Relaxed structures from a DFT study of interstitial Mo in CeO2 (Fm-3m)

They can include metastable forms and reference structures, such as a clean host or a free molecule. Learned potentials proposed many of the starting structures, and made any amorphous part.

A periodic cell (Ce39MoO78, charge +5, atomic moments summing to 0.9 μB), relaxed in r2SCAN:
118
Lattice="-8.1565 5.4377 8.1565 -8.1565 -8.1565 5.4377 8.1565 5.4377 8.1565" pbc="T T T"
O -1.342 -1.387 1.341
Ce -2.644 -0.078 2.641
O -1.339 -1.382 4.048
O -4.046 -1.339 4.048
O -1.425 1.327 4.031
O -4.077 -4.077 4.078
O 1.324 1.361 4.061
O -4.377 1.545 4.382
Ce -2.695 -2.745 5.428
Ce -5.44 -0.334 5.443
Ce 0.032 -0.018 5.417
Mo -5.439 2.732 5.433
Ce -2.443 2.716 5.439
Ce 2.72 2.718 5.436
Ce -5.441 -5.39 5.469
O -6.494 1.551 6.5
O -4.371 3.895 6.502
O -6.772 -6.788 6.775
O -6.805 -4.062 6.803
O -4.092 -4.077 6.804
O -4.082 -1.403 6.803
O -6.839 -1.331 6.835
O -1.373 -1.344 6.775
O -1.275 1.367 6.788
O 1.402 1.363 6.787
O -6.837 4.013 6.822
O -1.424 4.107 6.846
O 1.325 4.075 6.811
O 4.041 4.07 6.794
O -4.027 1.432 6.85
Ce -8.128 -5.449 8.119
Ce 2.723 5.39 8.135
Ce -5.439 -2.744 8.211
Ce -8.23 -0.085 8.227
Ce -2.736 0.041 8.154
Ce 0.03 2.727 8.193
Ce -5.434 2.722 8.428
O -9.438 -4.09 9.524
O -6.758 -4.084 9.523
O -4.042 -4.064 9.52
O -9.532 -1.378 9.538
O -6.823 -1.376 9.536
O -4.1 -1.34 9.527
O -1.393 -1.311 9.474
O -9.534 1.327 9.536
O -6.83 1.331 9.462
O 1.351 1.342 9.508
O -1.375 1.401 9.513
O 4.107 4.05 9.502
O -4.034 4.115 9.455
O 1.384 4.069 9.536
O -4.085 1.373 9.585
O -6.785 4.085 9.576
O -1.321 4.13 9.557
Ce 2.714 2.671 10.843
Ce -8.126 -2.705 10.894
Ce -2.745 -2.681 10.871
Ce -10.853 0.026 10.884
Ce -5.432 -0.024 10.912
Ce -0.04 0.037 10.864
Ce -8.164 2.709 10.892
Ce -2.689 2.736 10.905
Ce -5.434 5.484 10.893
Ce 0.018 5.456 10.898
O -6.784 -1.366 12.225
O -1.346 -1.363 12.2
O -9.511 1.359 12.233
O -6.793 1.358 12.232
O -4.066 1.358 12.238
O -1.361 1.358 12.235
O 1.347 1.361 12.235
O 1.361 4.029 12.244
O -6.782 4.082 12.24
O -4.07 4.084 12.207
O -4.116 6.803 12.237
O -1.44 6.801 12.246
O 1.314 6.867 12.193
O -12.203 -1.379 12.265
O -4.07 -1.367 12.26
O -9.497 -1.34 12.262
O -1.345 4.081 12.27
Ce -8.166 0.008 13.572
Ce -2.69 -0.019 13.567
Ce -5.431 2.739 13.555
Ce -0.038 2.684 13.605
Ce -2.744 5.396 13.597
Ce -0.275 8.155 13.592
Ce -10.802 -2.643 13.671
O -6.785 -1.367 14.886
O -1.319 -1.413 14.911
O -4.084 1.344 14.889
O -9.532 1.389 14.931
O -6.821 4.09 14.932
O -4.102 4.056 14.942
O -4.04 6.781 14.945
O -1.437 9.509 14.94
O -4.034 -1.4 15.017
O -12.206 -1.333 14.965
O -9.499 -1.333 14.97
O -1.374 1.317 14.957
O -6.83 1.384 15.003
O -1.395 4.028 14.996
O -1.293 6.751 14.986
Ce -5.436 -0.009 16.038
Ce -8.23 2.8 16.241
Ce -10.906 0.02 16.298
Ce -2.737 2.674 16.316
Ce -5.44 5.465 16.256
Ce -2.749 8.134 16.326
Ce 0.018 10.856 16.286
O -4.039 1.285 17.636
O -9.45 1.404 17.638
O -6.838 4.052 17.633
O -4.081 4.122 17.662
O -4.092 6.795 17.664
O -6.503 1.174 17.957
Ce -5.439 3.063 19.027
O -6.797 4.131 20.38

A periodic cell (Ce20MoO40, charge +6), relaxed in r2SCAN:
61
Lattice="-2.7188 5.4377 8.1565 8.1565 5.4377 2.7188 -8.1565 5.4377 -2.7188" pbc="T T T"
O -6.811 6.792 -1.465
Ce -2.756 2.713 -0.051
Ce -5.462 5.451 -0.06
Ce 0.082 5.48 0.03
Ce -2.712 8.232 -0.037
Ce -0.014 10.758 0.116
O -4.078 4.072 1.314
O 4.018 4.085 1.347
O -6.762 6.825 1.276
O -4.075 6.847 1.296
O -1.318 6.835 1.325
O -4.109 9.568 1.339
O -1.336 4.061 1.358
O 1.365 4.073 1.355
O 1.364 6.813 1.381
O 4.074 6.828 1.366
O -1.388 9.517 1.387
O 1.338 9.504 1.424
Ce -2.71 5.457 2.244
Ce 0.05 2.684 2.631
Ce -2.748 11.006 2.641
Ce 2.684 5.464 2.732
Ce -5.423 8.215 2.651
Ce 0.026 8.196 2.721
O 6.77 6.812 3.949
O -4.068 9.686 4.04
O -1.327 9.69 4.04
O -1.337 12.414 4.012
O 1.317 4.056 4.061
O 1.338 6.819 4.105
O -3.937 6.879 4.067
O -1.544 6.858 4.102
O 4.05 6.854 4.053
O -6.704 9.528 4.075
O 1.374 9.53 4.076
O -4.111 12.406 4.071
O -9.464 9.418 4.19
O -1.581 4.457 4.411
Mo -2.785 5.83 5.109
Ce 2.684 8.179 5.408
Ce -2.707 8.708 5.396
Ce 0.07 10.967 5.361
Ce 0.249 5.391 5.501
Ce -5.473 10.966 5.475
Ce -2.704 13.483 5.532
O -1.574 6.492 6.496
O -3.97 6.592 6.475
O 1.391 12.28 6.729
O 1.309 6.833 6.828
O -4.095 9.54 6.824
O -1.306 9.514 6.808
O 1.357 9.513 6.768
O -6.799 9.551 6.79
O -4.068 12.221 6.819
O -1.331 12.172 6.782
O -6.805 12.287 6.787
O 4.201 9.899 7.004
Ce -0.001 8.162 8.182
Ce 2.398 10.865 8.152
Ce -0.003 13.628 8.158
O 4.152 9.517 9.51

A periodic cell (Ce20MoO40, charge +6), relaxed in r2SCAN:
61
Lattice="-2.7188 5.4377 8.1565 8.1565 5.4377 2.7188 -8.1565 5.4377 -2.7188" pbc="T T T"
O -4.126 6.822 -1.37
O -6.785 6.813 -1.335
Ce -2.692 3.229 -0.008
Ce -2.813 8.015 0.019
Ce -5.48 5.462 0.07
O -1.734 9.849 1.091
O 1.358 4.05 1.313
O -6.838 6.795 1.34
O 1.468 6.788 1.328
O -4.102 4.036 1.392
O -1.32 4.213 1.378
O -4.072 6.695 1.371
O -1.304 6.934 1.375
O -4.226 9.375 1.441
O 1.344 9.478 1.377
O 4.187 4.189 1.522
Mo 5.722 5.775 2.561
Ce -0.025 2.728 2.726
Ce 2.58 5.312 2.71
Ce -5.461 8.169 2.709
Ce -2.654 5.496 2.769
Ce 0.072 8.101 2.756
Ce -2.802 10.809 2.917
O 4.343 6.443 3.817
O 6.728 6.802 3.851
O 1.265 4.047 4.041
O -1.356 9.478 4.004
O -1.405 12.236 4.033
O -4.125 12.254 4.004
O -1.381 4.067 4.082
O -4.02 6.824 4.088
O -1.292 6.802 4.098
O 1.442 6.777 4.059
O -9.478 9.487 4.07
O -6.805 9.532 4.07
O 1.348 9.492 4.08
O -4.085 9.519 4.165
Ce 0.033 5.426 5.407
Ce 2.676 8.145 5.428
Ce -2.664 8.201 5.428
Ce -10.435 10.87 5.434
Ce -0.036 10.887 5.378
Ce -5.484 10.95 5.391
Ce -2.708 13.598 5.391
O -1.347 9.547 6.748
O 1.348 9.498 6.747
O -1.311 6.832 6.797
O 1.345 6.831 6.779
O 4.088 9.494 6.77
O -6.837 9.56 6.775
O -4.051 9.654 6.796
O 1.331 12.241 6.769
O -1.35 12.271 6.752
O -4.081 12.37 6.751
O -4.092 6.844 6.898
Ce 2.716 10.855 7.785
Ce 0.019 8.208 8.145
Ce -2.65 10.978 8.111
Ce 0.042 13.569 8.118
O 3.933 9.869 9.59
O 1.658 12.098 9.579

A periodic cell (Ce20MoO40, charge +5, atomic moments summing to 0.9 μB), relaxed in r2SCAN:
61
Lattice="-2.7188 5.4377 8.1565 8.1565 5.4377 2.7188 -8.1565 5.4377 -2.7188" pbc="T T T"
O -6.778 6.778 -1.37
O -4.091 4.065 -1.314
Ce -2.734 2.62 -0.149
Ce -2.812 8.175 -0.056
Ce -0.034 0.04 0.013
Ce -5.464 5.422 -0.039
Ce 0.001 5.407 0.024
O 1.338 4.087 1.335
O -4.151 6.784 1.321
O -1.368 6.81 1.311
O 1.34 6.805 1.348
O -4.138 9.447 1.34
O -1.389 9.494 1.315
O 1.343 9.538 1.348
O -6.832 6.77 1.366
O -3.92 3.828 1.569
O -1.505 3.909 1.583
Ce -2.76 10.707 2.631
Ce 0.229 2.693 2.7
Ce 2.701 5.45 2.706
Ce -2.749 5.879 2.714
Ce 0.006 8.203 2.668
Ce -5.532 8.203 2.754
O -1.524 12.473 3.905
O -1.528 4.068 4.018
O 4.041 6.726 3.996
O 1.367 9.528 4.031
O 1.3 4.094 4.115
O 1.265 6.781 4.055
O 6.705 6.821 4.105
O -4.136 6.893 4.078
O -1.39 6.89 4.09
O -9.543 9.535 4.108
O -6.848 9.519 4.118
O -4.131 9.605 4.107
O -1.362 9.601 4.071
Ce 2.484 8.098 5.361
Ce -0.009 10.873 5.437
Ce -0.043 5.456 5.467
Ce -2.722 8.223 5.482
Ce -5.494 10.841 5.468
Mo 5.467 8.411 5.66
Ce -2.753 13.586 5.799
O 4.236 7.04 6.526
O 4.24 9.498 6.714
O -4.084 6.77 6.758
O -1.371 6.815 6.794
O 1.357 6.756 6.784
O -1.366 9.539 6.793
O 1.353 9.515 6.751
O -6.827 12.211 6.77
O -4.129 12.197 6.781
O -1.385 12.204 6.822
O 1.316 12.224 6.776
O -4.079 9.508 6.862
Ce -0.004 8.158 8.125
Ce 2.674 10.879 8.124
Ce -0.007 13.586 8.179
O 1.351 12.2 9.442
O 1.326 9.512 9.473
O 4.012 9.527 9.514

A periodic cell (Ce20MoO40, charge +6), relaxed in HSE06:
61
Lattice="-2.7188 5.4377 8.1565 8.1565 5.4377 2.7188 -8.1565 5.4377 -2.7188" pbc="T T T"
O -6.728 6.706 -1.307
Ce -5.351 5.362 -0.084
Ce -2.717 2.666 -0.002
Ce -2.72 8.2 -0.001
Ce -0.085 5.364 0.077
O 1.324 3.992 1.322
O -4.065 4.061 1.265
O 1.291 6.707 1.301
O -4.175 6.777 1.343
O -1.451 6.805 1.345
O -1.294 9.527 1.332
O -1.377 4.086 1.449
O 4.011 4.087 1.387
O 1.398 9.428 1.382
O -3.968 9.506 1.396
O 4.04 6.79 1.486
O -7.086 7.143 1.71
Ce 0.009 2.634 2.37
Ce -2.792 5.505 2.634
Mo -8.169 8.195 2.698
Ce -5.104 8.217 2.738
Ce -0.066 8.162 2.652
Ce -2.641 10.934 2.736
Ce 2.695 5.368 2.805
O -7.142 9.175 3.805
O -1.384 6.676 4.041
O 6.834 6.789 3.952
O -4.027 6.875 4.038
O -9.62 9.616 4.013
O 1.394 9.66 4.04
O -1.345 12.17 3.965
O 1.445 4.166 4.122
O 4.104 6.774 4.146
O 1.349 6.952 4.059
O -1.368 9.381 4.095
O -4.135 9.592 4.147
O -4.124 12.308 4.113
O -1.03 3.761 4.33
Ce -0.002 5.816 5.436
Ce 2.783 8.159 5.366
Ce 0.007 10.527 5.44
Ce -3.06 13.657 5.418
Ce -2.778 8.165 5.504
Ce -5.362 10.938 5.519
O -1.065 12.588 6.446
O -4.101 6.778 6.727
O -6.777 9.521 6.699
O 4.137 9.594 6.724
O 1.387 6.661 6.832
O -1.344 6.957 6.811
O 1.369 9.363 6.772
O -1.391 9.667 6.827
O -6.704 12.239 6.808
O -3.981 12.213 6.81
O -4.09 9.499 6.885
O 1.354 12.136 6.921
Ce 2.645 10.93 8.139
Ce -2.697 16.246 8.065
Ce 0.071 8.155 8.218
Ce -0.005 13.504 8.489
O 3.964 9.506 9.481

A periodic cell (Ce20MoO40, charge +5, net moment 1 μB), relaxed in HSE06:
61
Lattice="-2.7188 5.4377 8.1565 8.1565 5.4377 2.7188 -8.1565 5.4377 -2.7188" pbc="T T T"
O -6.727 6.735 -1.298
Ce -5.368 5.374 -0.06
Ce -2.719 2.674 -0.004
Ce -2.72 8.196 0
Ce -0.069 5.375 0.053
O 1.332 4.028 1.311
O -4.066 4.069 1.283
O 1.29 6.737 1.291
O -4.159 6.776 1.348
O -1.433 6.801 1.346
O -1.301 9.52 1.331
O -1.368 4.093 1.434
O 4.02 4.081 1.385
O -3.981 9.521 1.391
O 1.389 9.464 1.4
O 4.042 6.787 1.463
O -7.096 6.997 1.689
Ce 0.014 2.667 2.451
Ce -2.773 5.497 2.649
Mo -8.162 8.171 2.709
Ce -5.175 8.2 2.734
Ce -0.049 8.155 2.653
Ce -2.666 10.944 2.727
Ce 2.707 5.364 2.772
O -7.122 9.315 3.783
O 1.44 4.015 4.046
O -1.375 6.743 4.045
O -4.024 6.844 4.045
O 6.833 6.786 3.971
O -1.401 12.302 3.979
O 4.105 6.79 4.136
O 1.363 6.871 4.057
O -1.374 9.447 4.076
O -9.602 9.456 4.101
O -4.143 9.573 4.146
O 1.391 9.575 4.055
O -4.129 12.282 4.105
O -1.039 3.886 4.362
Ce 0.001 5.791 5.435
Ce 2.78 8.16 5.385
Ce 0.003 10.533 5.436
Ce -2.981 13.639 5.42
Ce -2.781 8.162 5.483
Ce -5.382 10.932 5.503
O -1.058 12.435 6.463
O -4.103 6.791 6.735
O -6.788 9.531 6.716
O 4.141 9.572 6.725
O 1.377 6.738 6.827
O -1.361 6.872 6.811
O 1.374 9.441 6.795
O -1.391 9.577 6.814
O -6.723 12.239 6.805
O -3.999 12.215 6.803
O -4.089 9.508 6.867
O 1.406 12.289 6.894
Ce 2.666 10.946 8.144
Ce -2.707 16.24 8.097
Ce 0.049 8.154 8.217
Ce -0.011 13.54 8.414
O 3.979 9.52 9.481

A periodic cell (Ce20MoO40, charge +4, net moment 2 μB), relaxed in HSE06:
61
Lattice="-2.7188 5.4377 8.1565 8.1565 5.4377 2.7188 -8.1565 5.4377 -2.7188" pbc="T T T"
O -4.087 4.099 -1.354
O -6.765 6.774 -1.35
O -4.066 6.796 -1.348
Ce -2.716 2.713 -0.002
Ce -5.417 5.441 0.002
Ce -0.02 5.435 -0.007
Ce -2.722 8.161 -0.002
O -4.064 4.078 1.344
O -1.352 4.101 1.35
O -1.37 6.797 1.34
O 1.327 6.776 1.345
O -1.357 9.519 1.339
O 1.384 4.085 1.36
O 4.077 4.082 1.373
O -4.07 6.773 1.366
O 4.066 6.778 1.381
O -4.055 9.535 1.369
O 1.336 9.522 1.353
O -6.924 6.934 1.498
Ce 0.018 2.713 2.5
Ce -2.714 5.435 2.695
Ce 2.73 5.419 2.735
Mo -8.159 8.159 2.717
Ce -5.224 8.159 2.732
Ce -0.042 8.155 2.685
Ce -2.701 10.889 2.705
O -6.94 9.376 3.947
O -9.419 9.409 3.961
O -4.081 6.789 4.098
O -1.38 6.787 4.053
O 1.381 6.806 4.054
O 4.095 6.792 4.077
O 6.809 6.776 4.053
O -4.091 9.535 4.109
O -1.381 9.507 4.055
O 1.382 9.525 4.054
O -4.075 12.226 4.053
O -1.216 3.939 4.203
O 1.261 3.972 4.19
O -1.246 12.34 4.171
Ce 0 5.669 5.434
Ce 2.753 8.156 5.394
Ce 0 10.646 5.434
Ce -2.933 13.597 5.416
Ce -2.751 8.156 5.477
Ce -5.443 10.872 5.456
O 1.247 12.338 6.698
O -1.233 12.372 6.651
O -4.096 6.792 6.792
O -1.378 6.806 6.814
O 1.38 6.787 6.817
O -4.093 9.516 6.805
O -1.381 9.525 6.815
O 1.38 9.506 6.814
O 4.09 9.536 6.762
O -4.086 12.211 6.787
Ce 0.04 8.156 8.189
Ce 2.701 10.89 8.164
Ce -0.016 13.588 8.366
O 4.056 9.533 9.502
Ce 5.427 10.863 10.855

A periodic cell (Ce20MoO40, charge +3, net moment 1 μB), relaxed in HSE06:
61
Lattice="-2.7188 5.4377 8.1565 8.1565 5.4377 2.7188 -8.1565 5.4377 -2.7188" pbc="T T T"
O -4.083 4.099 -1.352
O -6.768 6.778 -1.356
O -4.072 6.795 -1.35
Ce -2.718 2.717 -0.003
Ce -5.426 5.446 0.006
Ce -2.719 8.157 -0.003
O -4.065 4.078 1.35
O -1.355 4.099 1.347
O -1.366 6.796 1.343
O -1.362 9.518 1.343
O 1.386 4.091 1.36
O 4.081 4.08 1.37
O -4.068 6.775 1.362
O 1.331 6.779 1.35
O 4.073 6.777 1.371
O -4.064 9.535 1.362
O 1.334 9.529 1.352
O -6.898 6.895 1.471
Ce 0.016 2.717 2.558
Ce -2.71 5.428 2.704
Ce 2.728 5.424 2.728
Mo -8.157 8.156 2.716
Ce -5.28 8.156 2.731
Ce -0.032 8.156 2.673
Ce -2.707 10.887 2.707
O -9.423 9.424 3.969
O -6.911 9.416 3.974
O -4.074 12.221 4.049
O -4.082 6.783 4.101
O -1.377 6.801 4.058
O 1.377 6.806 4.057
O 4.092 6.794 4.073
O 6.803 6.777 4.061
O -4.085 9.532 4.104
O -1.378 9.505 4.058
O 1.377 9.51 4.058
O -1.245 3.979 4.176
O 1.266 3.986 4.183
O -1.252 12.325 4.168
Ce 0 5.662 5.435
Ce 2.763 8.156 5.403
Ce 0 10.65 5.435
Ce -5.446 10.866 5.446
Ce -2.876 13.594 5.419
Ce -2.762 8.156 5.467
O -1.259 12.332 6.68
O 1.253 12.325 6.701
O -4.092 6.793 6.797
O -1.376 6.807 6.812
O 1.377 6.801 6.812
O -4.091 9.516 6.8
O -1.377 9.51 6.812
O 1.377 9.505 6.811
O 4.085 9.533 6.766
O -4.088 12.213 6.79
Ce -2.731 10.882 8.145
Ce 0.032 8.156 8.198
Ce 2.707 10.886 8.163
Ce -0.015 13.592 8.31
O 4.065 9.534 9.507
Ce 5.429 10.863 10.861

A periodic cell (Ce20MoO40, charge +2), relaxed in HSE06:
61
Lattice="-2.7188 5.4377 8.1565 8.1565 5.4377 2.7188 -8.1565 5.4377 -2.7188" pbc="T T T"
O -6.774 6.778 -1.362
O -4.074 6.796 -1.351
O -4.083 4.099 -1.344
Ce -2.718 2.718 -0.003
Ce -5.432 5.451 0.01
Ce -2.72 8.156 -0.003
O -1.356 4.099 1.338
O -1.363 6.796 1.343
O -1.361 9.516 1.345
O -4.066 4.078 1.352
O 1.384 4.093 1.355
O 4.082 4.078 1.368
O -4.06 6.774 1.362
O 1.336 6.781 1.357
O 4.073 6.775 1.375
O -6.874 6.882 1.445
O -4.059 9.537 1.361
O 1.336 9.531 1.357
Ce 0.014 2.719 2.572
Ce -2.705 5.424 2.712
Ce 2.723 5.422 2.729
Mo -8.157 8.155 2.716
Ce -5.295 8.155 2.729
Ce -0.027 8.153 2.686
Ce -2.706 10.888 2.711
O -9.439 9.43 3.986
O -6.887 9.429 3.997
O -4.078 6.781 4.098
O -1.375 6.802 4.055
O 1.381 6.801 4.06
O 4.09 6.796 4.072
O 6.802 6.774 4.057
O -4.077 9.531 4.1
O -1.375 9.51 4.055
O 1.379 9.51 4.06
O -4.079 12.218 4.053
O -1.269 3.991 4.153
O 1.282 3.991 4.165
O -1.27 12.319 4.151
Ce -0.001 5.58 5.434
Ce 2.751 8.156 5.409
Ce 0.001 10.734 5.435
Ce -5.452 10.861 5.44
Ce -2.861 13.595 5.42
Ce -2.749 8.153 5.462
O -1.283 12.32 6.704
O 1.271 12.319 6.718
O -4.091 6.796 6.797
O -1.378 6.803 6.81
O 1.375 6.802 6.815
O -4.09 9.516 6.797
O -1.379 9.511 6.809
O 1.375 9.509 6.815
O 4.077 9.532 6.771
O -4.096 12.212 6.79
Ce -2.723 10.886 8.142
Ce 0.025 8.155 8.186
Ce 2.706 10.888 8.158
Ce -0.013 13.593 8.295
O 4.06 9.536 9.509
Ce 5.434 10.863 10.857

A periodic cell (Ce20MoO40, charge +6), relaxed in DD-RSH-CAM:
61
Lattice="-2.7188 5.4377 8.1565 8.1565 5.4377 2.7188 -8.1565 5.4377 -2.7188" pbc="T T T"
O -6.738 6.692 -1.309
Ce -5.35 5.345 -0.094
Ce -2.716 2.666 -0.001
Ce -2.72 8.201 0
Ce -0.089 5.348 0.087
O -4.062 4.037 1.273
O 1.328 3.974 1.324
O 1.301 6.692 1.303
O -1.445 6.829 1.343
O -1.299 9.555 1.342
O 4.018 4.115 1.377
O -4.179 6.755 1.357
O 1.394 9.41 1.38
O -3.972 9.48 1.38
O -1.363 4.104 1.453
O 4.055 6.817 1.482
O -7.085 7.166 1.713
Ce 0.006 2.624 2.371
Ce -2.801 5.519 2.632
Mo -8.164 8.19 2.703
Ce -5.102 8.228 2.733
Ce -0.07 8.164 2.655
Ce -2.639 10.938 2.733
Ce 2.7 5.367 2.807
O -7.145 9.154 3.806
O -1.382 6.654 4.032
O 6.821 6.815 3.955
O -4.029 6.892 4.041
O -9.614 9.64 3.999
O 1.399 9.68 4.042
O -1.331 12.144 3.968
O 1.445 4.19 4.136
O 4.095 6.749 4.142
O 1.344 6.964 4.067
O -1.36 9.365 4.099
O -4.135 9.609 4.136
O -4.126 12.328 4.109
O -1.021 3.734 4.333
Ce -0.002 5.808 5.436
Ce 2.778 8.157 5.362
Ce 0.006 10.533 5.439
Ce -3.06 13.668 5.42
Ce -2.775 8.161 5.505
Ce -5.354 10.957 5.523
O -1.068 12.611 6.44
O -4.092 6.75 6.731
O -6.791 9.54 6.696
O 4.133 9.609 6.737
O 1.383 6.642 6.84
O -1.34 6.971 6.801
O 1.36 9.352 6.769
O -1.401 9.688 6.824
O -3.977 12.193 6.796
O -6.713 12.265 6.812
O -4.093 9.474 6.877
O 1.336 12.115 6.915
Ce 2.643 10.934 8.143
Ce -2.699 16.243 8.063
Ce 0.074 8.159 8.215
Ce -0.001 13.493 8.489
O 3.97 9.479 9.497

A periodic cell (Ce20MoO40, charge +5, net moment 1 μB), relaxed in DD-RSH-CAM:
61
Lattice="-2.7188 5.4377 8.1565 8.1565 5.4377 2.7188 -8.1565 5.4377 -2.7188" pbc="T T T"
O -6.737 6.73 -1.296
Ce -5.365 5.357 -0.074
Ce -2.718 2.664 -0.003
Ce -2.72 8.207 -0.001
Ce -0.072 5.359 0.067
O 1.337 4.019 1.311
O -4.056 4.054 1.282
O 1.299 6.731 1.289
O -1.435 6.817 1.337
O -1.301 9.539 1.336
O -1.356 4.105 1.438
O 4.02 4.101 1.38
O -4.164 6.763 1.36
O -3.983 9.504 1.382
O 1.384 9.456 1.398
O 4.05 6.803 1.461
O -7.105 6.999 1.698
Ce 0.017 2.663 2.45
Ce -2.786 5.514 2.645
Ce -0.053 8.155 2.648
Mo -8.162 8.172 2.709
Ce -5.176 8.203 2.738
Ce -2.661 10.95 2.727
Ce 2.707 5.36 2.777
O -7.13 9.313 3.775
O 1.45 4.017 4.04
O -1.378 6.737 4.037
O 6.825 6.802 3.972
O -4.024 6.853 4.049
O -1.406 12.301 3.969
O 4.101 6.77 4.137
O 1.359 6.878 4.067
O -1.365 9.439 4.08
O -9.613 9.459 4.106
O -4.144 9.578 4.136
O 1.399 9.581 4.051
O -4.129 12.29 4.1
O -1.03 3.885 4.37
Ce 0 5.798 5.435
Ce 2.786 8.16 5.38
Ce 0.003 10.526 5.437
Ce -2.983 13.643 5.416
Ce -2.785 8.162 5.489
Ce -5.369 10.95 5.506
O -1.05 12.438 6.454
O -4.1 6.77 6.734
O -6.8 9.543 6.711
O 4.143 9.578 6.735
O 1.38 6.733 6.835
O -1.357 6.881 6.803
O 1.366 9.432 6.79
O -1.399 9.583 6.818
O -3.994 12.201 6.792
O -6.721 12.255 6.815
O -4.099 9.492 6.868
O 1.412 12.287 6.906
Ce 2.662 10.95 8.144
Ce -2.707 16.235 8.093
Ce 0.055 8.154 8.221
Ce -0.015 13.536 8.415
O 3.982 9.503 9.491

A periodic cell (Ce20MoO40, charge +4, net moment 2 μB), relaxed in DD-RSH-CAM:
61
Lattice="-2.7188 5.4377 8.1565 8.1565 5.4377 2.7188 -8.1565 5.4377 -2.7188" pbc="T T T"
O -4.092 4.104 -1.356
O -6.767 6.775 -1.348
O -4.064 6.801 -1.347
Ce -2.72 2.711 -0.003
Ce -5.415 5.433 -0.005
Ce -0.023 5.433 -0.001
Ce -2.718 8.163 -0.003
O -4.063 4.073 1.342
O -1.374 6.801 1.341
O 1.329 6.775 1.343
O -1.359 9.521 1.341
O -1.345 4.103 1.35
O 1.381 4.08 1.36
O 4.078 4.083 1.373
O -4.072 6.77 1.371
O 4.062 6.779 1.381
O -4.054 9.532 1.372
O 1.339 9.518 1.352
O -6.925 6.938 1.498
Ce 0.022 2.712 2.502
Ce -2.721 5.441 2.693
Ce 2.73 5.424 2.732
Mo -8.157 8.158 2.716
Ce -5.223 8.161 2.738
Ce -0.044 8.156 2.676
Ce -2.703 10.888 2.706
O -6.94 9.372 3.946
O -9.42 9.413 3.965
O -4.081 6.793 4.096
O -1.376 6.782 4.055
O 1.377 6.808 4.06
O 4.095 6.79 4.077
O 6.814 6.779 4.05
O -4.092 9.537 4.106
O -1.375 9.504 4.059
O 1.379 9.529 4.059
O -4.074 12.231 4.055
O -1.216 3.935 4.205
O 1.265 3.976 4.185
O -1.251 12.336 4.169
Ce 0 5.664 5.435
Ce 2.758 8.156 5.39
Ce 0.001 10.649 5.435
Ce -2.934 13.598 5.413
Ce -2.758 8.156 5.479
Ce -5.436 10.878 5.458
O 1.251 12.334 6.701
O -1.23 12.377 6.651
O -4.095 6.791 6.794
O -1.376 6.808 6.809
O 1.376 6.782 6.815
O -4.093 9.51 6.809
O -1.38 9.529 6.812
O 1.375 9.504 6.81
O 4.092 9.537 6.764
O -4.085 12.207 6.78
Ce 0.045 8.156 8.192
Ce 2.703 10.889 8.164
Ce -0.021 13.587 8.369
O 4.054 9.532 9.496
Ce 5.427 10.86 10.856

A periodic cell (Ce20MoO40, charge +3, net moment 1 μB), relaxed in DD-RSH-CAM:
61
Lattice="-2.7188 5.4377 8.1565 8.1565 5.4377 2.7188 -8.1565 5.4377 -2.7188" pbc="T T T"
O -4.088 4.099 -1.351
O -6.769 6.78 -1.354
O -4.072 6.797 -1.348
Ce -2.717 2.716 -0.003
Ce -5.423 5.442 0.003
Ce -2.72 8.157 -0.003
O -4.063 4.076 1.349
O -1.35 4.1 1.346
O -1.366 6.798 1.341
O 1.331 6.781 1.348
O -1.362 9.517 1.341
O 1.334 9.526 1.35
O 1.386 4.089 1.363
O 4.082 4.08 1.372
O -4.067 6.775 1.367
O 4.068 6.778 1.371
O -4.064 9.534 1.366
O -6.895 6.893 1.469
Ce 0.02 2.717 2.564
Ce -2.713 5.433 2.701
Ce 2.731 5.428 2.725
Mo -8.157 8.156 2.717
Ce -5.287 8.156 2.735
Ce -0.035 8.156 2.669
Ce -2.709 10.883 2.704
O -9.426 9.426 3.97
O -6.91 9.418 3.977
O -4.071 12.223 4.049
O -4.084 6.785 4.101
O -1.377 6.801 4.058
O 1.376 6.806 4.058
O 4.094 6.795 4.072
O 6.807 6.778 4.061
O -4.087 9.531 4.104
O -1.377 9.505 4.059
O 1.377 9.51 4.058
O -1.246 3.981 4.174
O 1.268 3.988 4.181
O -1.254 12.323 4.166
Ce 0 5.666 5.435
Ce 2.767 8.156 5.401
Ce 0 10.645 5.435
Ce -5.443 10.871 5.449
Ce -2.87 13.594 5.415
Ce -2.767 8.156 5.47
O -1.261 12.331 6.681
O 1.254 12.322 6.704
O -4.094 6.794 6.797
O -1.375 6.807 6.811
O 1.377 6.801 6.812
O -4.094 9.514 6.8
O -1.376 9.511 6.812
O 1.377 9.505 6.81
O 4.087 9.531 6.766
O -4.089 12.212 6.785
Ce -2.734 10.877 8.148
Ce 0.035 8.156 8.203
Ce 2.71 10.882 8.165
Ce -0.019 13.592 8.304
O 4.065 9.533 9.503
Ce 5.426 10.868 10.864
